Crystal record: Sc4PdAg3 (P4/mmm)

The starting structure is a calculated one from the Alexandria database (agm005942072).

Method
Structure relaxed by r2SCAN in our DFT code. Also run on that structure: RPA@r2SCAN (VASP). Relaxed separately: the hybrid HSE06 (our DFT code) and PBEsol (our DFT code).

Computing times, on virtual CPUs of a shared AMD EPYC server
Method | k-points | One run
r2SCAN (our DFT code) | 11×11×3 | 50 s on 1 CPU
r2SCAN (VASP) | 11×11×3 | not given
PBEsol (our DFT code) | 11×11×3 | 24 s on 1 CPU
MS-B86bl (VASP) | 11×11×3 | not given
LAK (VASP) | 11×11×3 | not given
HSE06 (our DFT code) | 9×9×3 | 53 s on 6 CPUs
RPA@r2SCAN (VASP) | n/a | not given
PBEsol+DMFT (w2dynamics) | 10×10×2 | not given
One run is the wall time to compute the 8-atom cell from scratch, at fixed geometry with those k-points, plus any analysis of its bands, orbitals and charges, which differs between methods. The RPA's time for a cell covers about twenty starts of its program, on the primitive cell and several k-meshes, which count as one run. DMFT's k-points and times are for primitive cells, which can have fewer atoms, and one run covers its bands and all the iterations of its loop.

The RPA's numerical error is about 5 meV per atom in a crystal with a clear gap and 15 in one without, or at times three times that, so it doesn't resolve smaller differences. HSE06 tends to make a metal's bands too wide and its moments too large, so a GGA is often nearer to measurement. The density of states is a broadened average over interpolated bands, and can be 20% or more from the value at the Fermi level itself.

Structure
The crystal is tetragonal (P4/mmm). Its primitive cell in extended XYZ format, in Å:
8
Lattice="3.3661 0 0 0 3.3661 0 0 0 13.6858" pbc="T T T"
Sc 0 0 1.603
Sc 0 0 12.082
Sc 0 0 5.096
Sc 0 0 8.59
Pd 1.683 1.683 0
Ag 1.683 1.683 6.843
Ag 1.683 1.683 3.367
Ag 1.683 1.683 10.319

Stability
At 0 K, PBEsol finds no imaginary vibration at the zone centre.

Properties
Property | r2SCAN | HSE06 | PBEsol | RPA@r2SCAN
Formation energy (eV/atom) | −0.447 | −0.475 | −0.453 | −0.416
Volume per atom (Å³) | 19.38 | 19.68 | 18.85 | n/a
Bulk modulus (GPa) | 96 | 90 | 99 | n/a
Density of states at E_F (states/eV per atom) | 0.72 | 0.58 | 0.84 | n/a
Shear modulus (GPa) | 33 | n/a | 34 | n/a
Debye temperature from elasticity (K) | 279 | n/a | 282 | n/a
Highest phonon at Γ (cm⁻¹) | n/a | 239 | 236 | n/a

It has no band gap in r2SCAN. It has none in HSE06 either. Dynamical mean-field theory (PBEsol+DMFT in w2dynamics; U = 5.1 eV and J = 0.7 eV on Pd d) describes the paramagnet at 600 K. Such results depend on U and J. The paramagnet is a Fermi liquid. It has a mass enhancement of 1.0 and no large unscreened d moment.